Orthorhombic AgHgTeI from first principles

The starting structure is that of AgHgSI (Pmma), with S replaced by Te.

Structure relaxed by PBEsol in the program Quantum ESPRESSO. Also run on that structure: the hybrid r2SCAN0 (VASP) and r2SCAN (VASP). Relaxed separately: the machine-learned potential PET-OMAD-S.

Computing times, on virtual CPUs of a shared server
Method | k-points | One run
PBEsol (Quantum ESPRESSO) | 2×5×3 | 5.6 min on 8 CPUs
r2SCAN (VASP) | 2×5×3 | not given
r2SCAN0 (VASP) | 1×3×2 | not given
PET-OMAD-S | n/a | under 1 s on 1 CPU
One run is the wall time to compute the 16-atom cell from scratch, at fixed geometry with those k-points, plus any analysis of its bands, orbitals and charges, which differs between methods.

Spin-orbit coupling is left out of the properties listed below, though the crystal holds Hg, I and Te. The formation energy's elemental references include the I2 molecule.

data_AgHgTeI
_symmetry_space_group_name_H-M 'Pmma'
_symmetry_Int_Tables_number 51
_cell_length_a 10.608
_cell_length_b 4.951
_cell_length_c 10.33
_cell_angle_alpha 90
_cell_angle_beta 90
_cell_angle_gamma 90
loop_
_atom_site_label
_atom_site_fract_x
_atom_site_fract_y
_atom_site_fract_z
Ag1 0.1138 0 0.2246
Te1 0.0019 0.5 0.2414
I1 0.25 0 0.4693
I2 0.75 0 0.0109
Hg1 0.75 0.5 0.2081
Hg2 0 0.5 0.5

At 0 K, PET-OMAD-S finds a vibration that is very soft or unstable.

Property | Method and value
Band gap (eV) | PBEsol gives 1.19, r2SCAN0 gives 2.97, r2SCAN gives 1.54
Formation energy (eV/atom) | PBEsol gives −0.226, PET-OMAD-S gives −0.211
Volume per atom (Å³) | PBEsol gives 33.91, PET-OMAD-S gives 33.89
Bulk modulus (GPa) | PET-OMAD-S gives 19

In PBEsol the gap is direct; the valence edge is mainly Te p and Ag d.